Computed properties of Pb3Zn3Bi2WO14 (P321)

Pb3Zn3Bi2WO14 was built from Pb3Zn3P2WO14 (P321) by replacing P by Bi.

The geometry is from PBE (VASP, 520 eV cutoff) under symmetry constraints. Single-point runs followed with the hybrid HSE06@PBE (GPAW). Values from the machine-learned potential PET-MAD-S 1.6 follow a separate relaxation.

Computing times, on virtual CPUs of a shared server
Method | k-points | One run
PBE (VASP) | 3×3×4 | not given
HSE06@PBE (GPAW) | 2×2×2 | 6.8 min on 8 CPUs
PET-MAD-S 1.6 | n/a | under 1 s on 1 CPU
One run is the wall time to compute the 23-atom cell from scratch, at fixed geometry with those k-points, plus any analysis of its bands, orbitals and charges, which differs between methods.

Spin-orbit coupling is left out of the properties listed below, though the crystal holds Bi, Pb and W.

data_Pb3Zn3Bi2WO14
_symmetry_space_group_name_H-M 'P321'
_symmetry_Int_Tables_number 150
_cell_length_a 9.101
_cell_length_b 9.101
_cell_length_c 5.349
_cell_angle_alpha 90
_cell_angle_beta 90
_cell_angle_gamma 120
loop_
_atom_site_label
_atom_site_fract_x
_atom_site_fract_y
_atom_site_fract_z
O1 0.1999 0.1142 0.211
O2 0.6667 0.3333 0.1582
O3 0.184 0.4326 0.3158
Bi1 0.3333 0.6667 0.4671
Zn1 0 0.2365 0.5
W1 0 0 0
Pb1 0 0.6288 0

Property | Method and value
Band gap (eV) | PBE gives 1.27, HSE06@PBE gives 2.49
Formation energy (eV/atom) | PBE gives −1.233
Volume per atom (Å³) | PBE gives 16.68, PET-MAD-S 1.6 gives 15.90
Harmonic-mean electron mass (m_e) | PBE gives 3.685
Harmonic-mean hole mass (m_e) | PBE gives 2.09

In PBE the gap is direct; the valence edge is mainly O p; the conduction edge is mainly O p.

At 0 K, PET-MAD-S 1.6 finds it unstable, with imaginary vibration at the zone centre (down to 52i cm⁻¹).